Relaxed structures: Nb2V2C3

In Nb2V2C3, one Nb atom in 8 (6-fold site) was replaced by Mn, Ta or W. All runs used one cell of 28 atoms, in which the atoms and the lattice relaxed.

Nb2V2C3 (R3m), relaxed in HSE06:
{"group": "R3m", "cell": {"a": 3.028, "c": 28.892}, "sites": [["C", "3a", 0, 0, 0.001], ["C", "3a", 0, 0, 0.4929], ["C", "3a", 0, 0, 0.9197], ["Nb", "3a", 0, 0, 0.2065], ["Nb", "3a", 0, 0, 0.3759], ["V", "3a", 0, 0, 0.6274], ["V", "3a", 0, 0, 0.7916]]}

Mn substituting for Nb (6-fold site) in Nb2V2C3 (R3m), 1 in 8, relaxed in r2SCAN:
{"group": "R3m", "cell": {"a": 6.069, "c": 28.883}, "sites": [["C", "3a", 0, 0, 0.0017], ["C", "3a", 0, 0, 0.4942], ["C", "3a", 0, 0, 0.9209], ["C", "9b", 0.0218, 0.5109, 0.9167], ["C", "9b", 0.1685, 0.337, 0.3346], ["C", "9b", 0.169, 0.338, 0.8265], ["Mn", "3a", 0, 0, 0.1974], ["Nb", "3a", 0, 0, 0.3764], ["Nb", "9b", 0.0024, 0.5012, 0.2085], ["Nb", "9b", 0.1672, 0.3344, 0.7102], ["V", "3a", 0, 0, 0.629], ["V", "3a", 0, 0, 0.7941], ["V", "9b", 0.0011, 0.5005, 0.793], ["V", "9b", 0.1693, 0.3386, 0.9594]]}

Mn substituting for Nb (6-fold site) in Nb2V2C3 (R3m), 1 in 8, relaxed in PBEsol:
{"group": "R3m", "cell": {"a": 6.029, "c": 28.64}, "sites": [["C", "3a", 0, 0, 0.0059], ["C", "3a", 0, 0, 0.4988], ["C", "3a", 0, 0, 0.5789], ["C", "9b", 0.0033, 0.5016, 0.499], ["C", "9b", 0.0051, 0.5026, 0.0066], ["C", "9b", 0.1784, 0.3568, 0.9164], ["Mn", "3a", 0, 0, 0.302], ["Nb", "3a", 0, 0, 0.1236], ["Nb", "9b", 0.0009, 0.5004, 0.1231], ["Nb", "9b", 0.1676, 0.3351, 0.6251], ["V", "3a", 0, 0, 0.7059], ["V", "3a", 0, 0, 0.8716], ["V", "9b", 0.0046, 0.5023, 0.8737], ["V", "9b", 0.1672, 0.3343, 0.0405]]}

Mn substituting for Nb (6-fold site) in Nb2V2C3 (R3m), 1 in 8, relaxed in HSE06:
{"group": "R3m", "cell": {"a": 6.019, "c": 28.747}, "sites": [["C", "3a", 0, 0, 0.0011], ["C", "3a", 0, 0, 0.4943], ["C", "3a", 0, 0, 0.9218], ["C", "9b", 0.023, 0.5115, 0.917], ["C", "9b", 0.1676, 0.3352, 0.8261], ["C", "9b", 0.1688, 0.3376, 0.3342], ["Mn", "3a", 0, 0, 0.1973], ["Nb", "3a", 0, 0, 0.3763], ["Nb", "9b", 0.0029, 0.5015, 0.2086], ["Nb", "9b", 0.1674, 0.3349, 0.7099], ["V", "3a", 0, 0, 0.6291], ["V", "3a", 0, 0, 0.7939], ["V", "9b", 0.0016, 0.5008, 0.7933], ["V", "9b", 0.1699, 0.3398, 0.9596]]}

Ta substituting for Nb (6-fold site) in Nb2V2C3 (R3m), 1 in 8, relaxed in r2SCAN:
{"group": "R3m", "cell": {"a": 6.115, "c": 28.933}, "sites": [["C", "3a", 0, 0, 0.4195], ["C", "3a", 0, 0, 0.5015], ["C", "3a", 0, 0, 0.9926], ["C", "9b", 0.0013, 0.5006, 0.4192], ["C", "9b", 0.1668, 0.3336, 0.8348], ["C", "9b", 0.1676, 0.3352, 0.3264], ["Nb", "3a", 0, 0, 0.8761], ["Nb", "9b", 0.0001, 0.5001, 0.8762], ["Nb", "9b", 0.1667, 0.3334, 0.04], ["Ta", "3a", 0, 0, 0.7069], ["V", "3a", 0, 0, 0.1266], ["V", "3a", 0, 0, 0.2917], ["V", "9b", 0, 0.5, 0.1268], ["V", "9b", 0.1667, 0.3335, 0.6249]]}

Ta substituting for Nb (6-fold site) in Nb2V2C3 (R3m), 1 in 8, relaxed in PBEsol:
{"group": "R3m", "cell": {"a": 6.081, "c": 28.655}, "sites": [["C", "3a", 0, 0, 0.4199], ["C", "3a", 0, 0, 0.5011], ["C", "3a", 0, 0, 0.9926], ["C", "9b", 0.0008, 0.5004, 0.4196], ["C", "9b", 0.1668, 0.3336, 0.8344], ["C", "9b", 0.1674, 0.3348, 0.3263], ["Nb", "3a", 0, 0, 0.8762], ["Nb", "9b", 0.0001, 0.5001, 0.8762], ["Nb", "9b", 0.1667, 0.3334, 0.04], ["Ta", "3a", 0, 0, 0.7069], ["V", "3a", 0, 0, 0.1266], ["V", "3a", 0, 0, 0.2917], ["V", "9b", 0.1667, 0.3333, 0.4602], ["V", "9b", 0.1668, 0.3335, 0.6249]]}

Ta substituting for Nb (6-fold site) in Nb2V2C3 (R3m), 1 in 8, relaxed in HSE06:
{"group": "R3m", "cell": {"a": 6.052, "c": 28.938}, "sites": [["C", "3a", 0, 0, 0.0805], ["C", "3a", 0, 0, 0.5072], ["C", "3a", 0, 0, 0.999], ["C", "9b", 0.0001, 0.5001, 0.999], ["C", "9b", 0.0013, 0.5007, 0.5068], ["C", "9b", 0.1669, 0.3337, 0.4139], ["Nb", "3a", 0, 0, 0.6241], ["Nb", "9b", 0.0001, 0.5001, 0.7937], ["Nb", "9b", 0.1667, 0.3335, 0.9574], ["Ta", "3a", 0, 0, 0.7932], ["V", "3a", 0, 0, 0.2084], ["V", "3a", 0, 0, 0.3727], ["V", "9b", 0.0001, 0.5001, 0.2085], ["V", "9b", 0.1668, 0.3336, 0.7058]]}

W substituting for Nb (6-fold site) in Nb2V2C3 (R3m), 1 in 8, relaxed in r2SCAN:
{"group": "R3m", "cell": {"a": 6.091, "c": 29.004}, "sites": [["C", "3a", 0, 0, 0.0067], ["C", "3a", 0, 0, 0.4986], ["C", "3a", 0, 0, 0.5803], ["C", "9b", 0.0014, 0.5007, 0.4985], ["C", "9b", 0.0019, 0.5009, 0.0069], ["C", "9b", 0.1708, 0.3415, 0.9152], ["Nb", "3a", 0, 0, 0.1236], ["Nb", "9b", 0.0005, 0.5003, 0.1235], ["Nb", "9b", 0.1667, 0.3335, 0.6265], ["V", "3a", 0, 0, 0.7072], ["V", "3a", 0, 0, 0.8722], ["V", "9b", 0.0005, 0.5003, 0.7081], ["V", "9b", 0.0019, 0.501, 0.8729], ["W", "3a", 0, 0, 0.2965]]}

W substituting for Nb (6-fold site) in Nb2V2C3 (R3m), 1 in 8, relaxed in PBEsol:
{"group": "R3m", "cell": {"a": 6.054, "c": 28.749}, "sites": [["C", "3a", 0, 0, 0.0069], ["C", "3a", 0, 0, 0.499], ["C", "3a", 0, 0, 0.5801], ["C", "9b", 0.0011, 0.5005, 0.4988], ["C", "9b", 0.0019, 0.5009, 0.0069], ["C", "9b", 0.1703, 0.3407, 0.9148], ["Nb", "3a", 0, 0, 0.1235], ["Nb", "9b", 0, 0.5, 0.2933], ["Nb", "9b", 0.0004, 0.5002, 0.1236], ["V", "3a", 0, 0, 0.7074], ["V", "3a", 0, 0, 0.8726], ["V", "9b", 0.0001, 0.5001, 0.7081], ["V", "9b", 0.0015, 0.5007, 0.8728], ["W", "3a", 0, 0, 0.2958]]}

W substituting for Nb (6-fold site) in Nb2V2C3 (R3m), 1 in 8, relaxed in HSE06:
{"group": "R3m", "cell": {"a": 6.043, "c": 28.848}, "sites": [["C", "3a", 0, 0, 0.0797], ["C", "3a", 0, 0, 0.5064], ["C", "3a", 0, 0, 0.9991], ["C", "9b", 0.0008, 0.5004, 0.507], ["C", "9b", 0.0019, 0.501, 0.9988], ["C", "9b", 0.1712, 0.3424, 0.415], ["Nb", "3a", 0, 0, 0.6237], ["Nb", "9b", 0.0008, 0.5004, 0.6238], ["Nb", "9b", 0.1667, 0.3334, 0.1265], ["V", "3a", 0, 0, 0.2072], ["V", "3a", 0, 0, 0.3718], ["V", "9b", 0.001, 0.5005, 0.208], ["V", "9b", 0.0033, 0.5017, 0.3726], ["W", "3a", 0, 0, 0.7969]]}
